Relaxed structures: In3Ga2As2Sb3

In In3Ga2As2Sb3, every Sb atom was replaced by P or Bi. Each began in the structure of In3Ga2As2Sb3, and the atoms and the lattice relaxed within its symmetry.

In3Ga2As2Sb3 (R3m), relaxed in GAM (VASP):
{"group": "R3m", "cell": {"a": 4.524, "c": 55.403}, "sites": [["As", "3a", 0, 0, 0.3493], ["As", "3a", 0, 0, 0.5522], ["Ga", "3a", 0, 0, 0.598], ["Ga", "3a", 0, 0, 0.8006], ["In", "3a", 0, 0, 0.0001], ["In", "3a", 0, 0, 0.2029], ["In", "3a", 0, 0, 0.3982], ["Sb", "3a", 0, 0, 0.1501], ["Sb", "3a", 0, 0, 0.7513], ["Sb", "3a", 0, 0, 0.9474]]}

In3Ga2As2Sb3 (R3m), relaxed in r2SCAN+SOC (our DFT code):
{"group": "R3m", "cell": {"a": 4.391, "c": 53.848}, "sites": [["As", "3a", 0, 0, 0.3491], ["As", "3a", 0, 0, 0.5521], ["Ga", "3a", 0, 0, 0.5978], ["Ga", "3a", 0, 0, 0.8009], ["In", "3a", 0, 0, 0.203], ["In", "3a", 0, 0, 0.398], ["In", "3a", 0, 0, 0.9999], ["Sb", "3a", 0, 0, 0.1502], ["Sb", "3a", 0, 0, 0.7517], ["Sb", "3a", 0, 0, 0.9472]]}

In3Ga2As2P3 (R3m), relaxed in GAM (VASP):
{"group": "R3m", "cell": {"a": 4.17, "c": 51.347}, "sites": [["As", "3a", 0, 0, 0.351], ["As", "3a", 0, 0, 0.551], ["Ga", "3a", 0, 0, 0.5998], ["Ga", "3a", 0, 0, 0.8004], ["In", "3a", 0, 0, 0.1979], ["In", "3a", 0, 0, 0.4035], ["In", "3a", 0, 0, 0.9975], ["P", "3a", 0, 0, 0.1478], ["P", "3a", 0, 0, 0.7539], ["P", "3a", 0, 0, 0.9472]]}

In3Ga2As2P3 (R3m), relaxed in r2SCAN+SOC (our DFT code):
{"group": "R3m", "cell": {"a": 4.101, "c": 50.572}, "sites": [["As", "3a", 0, 0, 0.351], ["As", "3a", 0, 0, 0.5515], ["Ga", "3a", 0, 0, 0.5998], ["Ga", "3a", 0, 0, 0.8004], ["In", "3a", 0, 0, 0.1982], ["In", "3a", 0, 0, 0.4028], ["In", "3a", 0, 0, 0.9976], ["P", "3a", 0, 0, 0.1477], ["P", "3a", 0, 0, 0.7538], ["P", "3a", 0, 0, 0.947]]}

In3Ga2As2P3 (R3m), relaxed in HSE06 (our DFT code):
{"group": "R3m", "cell": {"a": 4.104, "c": 50.605}, "sites": [["As", "3a", 0, 0, 0.4486], ["As", "3a", 0, 0, 0.649], ["Ga", "3a", 0, 0, 0.1996], ["Ga", "3a", 0, 0, 0.4001], ["In", "3a", 0, 0, 0.0024], ["In", "3a", 0, 0, 0.5972], ["In", "3a", 0, 0, 0.8018], ["P", "3a", 0, 0, 0.0529], ["P", "3a", 0, 0, 0.2463], ["P", "3a", 0, 0, 0.8522]]}

In3Ga2As2Bi3 (R3m), relaxed in GAM (VASP):
{"group": "R3m", "cell": {"a": 4.657, "c": 57.023}, "sites": [["As", "3a", 0, 0, 0.3483], ["As", "3a", 0, 0, 0.5526], ["Bi", "3a", 0, 0, 0.1512], ["Bi", "3a", 0, 0, 0.7509], ["Bi", "3a", 0, 0, 0.9472], ["Ga", "3a", 0, 0, 0.5974], ["Ga", "3a", 0, 0, 0.8011], ["In", "3a", 0, 0, 0.0004], ["In", "3a", 0, 0, 0.205], ["In", "3a", 0, 0, 0.3959]]}

In3Ga2As2Bi3 (R3m), relaxed in r2SCAN+SOC (our DFT code):
{"group": "R3m", "cell": {"a": 4.489, "c": 55.017}, "sites": [["As", "3a", 0, 0, 0.3482], ["As", "3a", 0, 0, 0.5522], ["Bi", "3a", 0, 0, 0.1512], ["Bi", "3a", 0, 0, 0.7513], ["Bi", "3a", 0, 0, 0.9474], ["Ga", "3a", 0, 0, 0.597], ["Ga", "3a", 0, 0, 0.8012], ["In", "3a", 0, 0, 0.0007], ["In", "3a", 0, 0, 0.2046], ["In", "3a", 0, 0, 0.3963]]}

In3Ga2As2Bi3 (R3m), relaxed in HSE06 (our DFT code):
{"group": "R3m", "cell": {"a": 4.473, "c": 54.992}, "sites": [["As", "3a", 0, 0, 0.4477], ["As", "3a", 0, 0, 0.6512], ["Bi", "3a", 0, 0, 0.0526], ["Bi", "3a", 0, 0, 0.2489], ["Bi", "3a", 0, 0, 0.8491], ["Ga", "3a", 0, 0, 0.1992], ["Ga", "3a", 0, 0, 0.4027], ["In", "3a", 0, 0, 0.6032], ["In", "3a", 0, 0, 0.7959], ["In", "3a", 0, 0, 0.9995]]}

In3Ga2As2Bi3 (R3m), held on the lattice of In3Ga2As2Sb3, relaxed in GAM (VASP):
{"group": "R3m", "cell": {"a": 4.525, "c": 55.409}, "sites": [["As", "3a", 0, 0, 0.4477], ["As", "3a", 0, 0, 0.652], ["Bi", "3a", 0, 0, 0.0527], ["Bi", "3a", 0, 0, 0.2488], ["Bi", "3a", 0, 0, 0.8486], ["Ga", "3a", 0, 0, 0.1987], ["Ga", "3a", 0, 0, 0.4026], ["In", "3a", 0, 0, 0.6041], ["In", "3a", 0, 0, 0.7951], ["In", "3a", 0, 0, 0.9996]]}

In3Ga2As2Bi3 (R3m), held on the lattice of In3Ga2As2Sb3, relaxed in r2SCAN+SOC (our DFT code):
{"group": "R3m", "cell": {"a": 4.391, "c": 53.849}, "sites": [["As", "3a", 0, 0, 0.4479], ["As", "3a", 0, 0, 0.6519], ["Bi", "3a", 0, 0, 0.0528], ["Bi", "3a", 0, 0, 0.2484], ["Bi", "3a", 0, 0, 0.8487], ["Ga", "3a", 0, 0, 0.1987], ["Ga", "3a", 0, 0, 0.4028], ["In", "3a", 0, 0, 0.6037], ["In", "3a", 0, 0, 0.7953], ["In", "3a", 0, 0, 0.9997]]}

In3Ga2As2Bi3 (R3m), held on the lattice of In3Ga2As2Sb3, relaxed in HSE06 (our DFT code):
{"group": "R3m", "cell": {"a": 4.39, "c": 53.836}, "sites": [["As", "3a", 0, 0, 0.3484], ["As", "3a", 0, 0, 0.5522], ["Bi", "3a", 0, 0, 0.151], ["Bi", "3a", 0, 0, 0.7514], ["Bi", "3a", 0, 0, 0.9474], ["Ga", "3a", 0, 0, 0.5974], ["Ga", "3a", 0, 0, 0.8011], ["In", "3a", 0, 0, 0.0004], ["In", "3a", 0, 0, 0.2041], ["In", "3a", 0, 0, 0.3966]]}
